TiTa2SiC4 (R3m)

This crystal was built from ZrNb2SiC4 (R3m; itself made from HfNb2VC4 by substitution) by replacing Nb by Ta, then replacing Zr by Ti.

Method
VASP relaxed the cell in r2SCAN, with PBE PAW potentials (C, Si, Ti_sv, Ta_pv), a 520 eV cutoff, Gaussian smearing of 0.1 eV. That geometry also served for RPA@r2SCAN (VASP). A copy was also relaxed with the machine-learned potential SevenNet-l3i5.

Computing times, on virtual CPUs of a shared Intel Xeon server
Method | k-points | One run
r2SCAN (VASP) | 14×14×14 | not given
RPA@r2SCAN (VASP) | n/a | not given
SevenNet-l3i5 | n/a | 1.3 s on 1 CPU
PBEsol+DMFT (w2dynamics) | 12×12×12 | 15 min on 8 CPUs
One run is the wall time to compute the 8-atom cell from scratch, at fixed geometry with those k-points, plus any analysis of its bands, orbitals and charges, which differs between methods. The RPA's time for a cell covers about twenty starts of its program, on the primitive cell and several k-meshes, which count as one run. DMFT's k-points and times are for primitive cells, which can have fewer atoms, and one run covers its bands and all the iterations of its loop.

A machine-learned potential finds that this structure, once disturbed, distorts and gains at least 129 meV per atom. The formation energy's elemental references include diamond-cubic C. The RPA's numerical error is about 5 meV per atom in a crystal with a clear gap and 15 in one without, or at times three times that, so it doesn't resolve smaller differences. The density of states is a broadened average over interpolated bands, and can be 20% or more from the value at the Fermi level itself.

Structure
data_TiTa2SiC4
_symmetry_space_group_name_H-M 'R3m'
_symmetry_Int_Tables_number 160
_cell_length_a 3.074
_cell_length_b 3.074
_cell_length_c 30.222
_cell_angle_alpha 90
_cell_angle_beta 90
_cell_angle_gamma 120
loop_
_atom_site_label
_atom_site_fract_x
_atom_site_fract_y
_atom_site_fract_z
C1 0 0 0.8742
C2 0 0 0.6281
C3 0 0 0.3797
C4 0 0 0.12
Si1 0 0 0.7468
Ti1 0 0 0.0012
Ta1 0 0 0.4992
Ta2 0 0 0.2508

Stability
At 0 K, SevenNet-l3i5 finds it unstable, with imaginary vibration in a supercell of 32 atoms (down to 68i cm⁻¹).

Properties
Property | r2SCAN | RPA@r2SCAN | SevenNet-l3i5
Formation energy (eV/atom) | −0.430 | −0.404 | −0.354
Volume per atom (Å³) | 10.30 | n/a | 10.35
Bulk modulus (GPa) | n/a | n/a | 256
Density of states at E_F (states/eV per atom) | 0.21 | n/a | n/a

It has no band gap in r2SCAN, and the states at the Fermi level are mainly Ta d and Ti d. Dynamical mean-field theory (PBEsol+DMFT in w2dynamics; U = 3.7 eV and J = 0.57 eV on Ti d) describes the paramagnet at 600 K. Such results depend on U and J. The paramagnet is a Fermi liquid. It has a mass enhancement of 1.0 and no large unscreened d moment.